Relaxed structures: Si3C2Ge

Hydrostatic pressure was applied to Si3C2Ge. The atoms and the lattice relaxed at each pressure.

Si3C2Ge (P3m1), at 0.5 GPa, relaxed in rev-vdW-DF2 (VASP):
{"group": "P3m1", "cell": {"a": 3.027, "c": 20.998}, "sites": [["C", "1a", 0, 0, 0.1253], ["C", "1c", "2/3", "1/3", 0.0042], ["C", "1c", "2/3", "1/3", 0.2466], ["C", "1c", "2/3", "1/3", 0.6258], ["Ge", "1a", 0, 0, 0.3971], ["Ge", "1a", 0, 0, 0.7766], ["Si", "1a", 0, 0, 0.035], ["Si", "1a", 0, 0, 0.2778], ["Si", "1a", 0, 0, 0.6564], ["Si", "1c", "2/3", "1/3", 0.1562], ["Si", "1c", "2/3", "1/3", 0.5355], ["Si", "1c", "2/3", "1/3", 0.9136]]}

Si3C2Ge (P3m1), at 1 GPa, relaxed in rev-vdW-DF2 (VASP):
{"group": "P3m1", "cell": {"a": 3.023, "c": 20.907}, "sites": [["C", "1a", 0, 0, 0.1254], ["C", "1c", "2/3", "1/3", 0.0038], ["C", "1c", "2/3", "1/3", 0.2471], ["C", "1c", "2/3", "1/3", 0.6255], ["Ge", "1a", 0, 0, 0.3982], ["Ge", "1a", 0, 0, 0.7767], ["Si", "1a", 0, 0, 0.0348], ["Si", "1a", 0, 0, 0.2785], ["Si", "1a", 0, 0, 0.6561], ["Si", "1c", "2/3", "1/3", 0.1564], ["Si", "1c", "2/3", "1/3", 0.5348], ["Si", "1c", "2/3", "1/3", 0.9129]]}
